Relaxed structures: NbPtSe4

In NbPtSe4, every Nb atom was replaced by Ti or Mo. Each began in the structure of NbPtSe4, and the atoms and the lattice relaxed within its symmetry.

NbPtSe4 (P2/m), unstable to distortion according to a learned potential, relaxed in rVV10 (VASP):
{"group": "P2/m", "cell": {"a": 5.877, "b": 3.716, "c": 6.424, "beta": 90.42}, "sites": [["Nb", "1a", 0, 0, 0], ["Pt", "1f", 0, 0.5, 0.5], ["Se", "2m", 0.2502, 0, 0.6648], ["Se", "2n", 0.264, 0.5, 0.1731]]}

TiPtSe4 (P2/m), unstable to distortion according to a learned potential, relaxed in rVV10 (VASP):
{"group": "P2/m", "cell": {"a": 5.86, "b": 3.72, "c": 6.247, "beta": 91.11}, "sites": [["Pt", "1f", 0, 0.5, 0.5], ["Se", "2m", 0.2516, 0, 0.6645], ["Se", "2n", 0.2612, 0.5, 0.1668], ["Ti", "1a", 0, 0, 0]]}

TiPtSe4 (P2/m), held on the lattice of NbPtSe4, relaxed in rVV10 (VASP):
{"group": "P2/m", "cell": {"a": 5.878, "b": 3.716, "c": 6.424, "beta": 90.42}, "sites": [["Pt", "1f", 0, 0.5, 0.5], ["Se", "2m", 0.2471, 0, 0.6645], ["Se", "2n", 0.2562, 0.5, 0.168], ["Ti", "1a", 0, 0, 0]]}
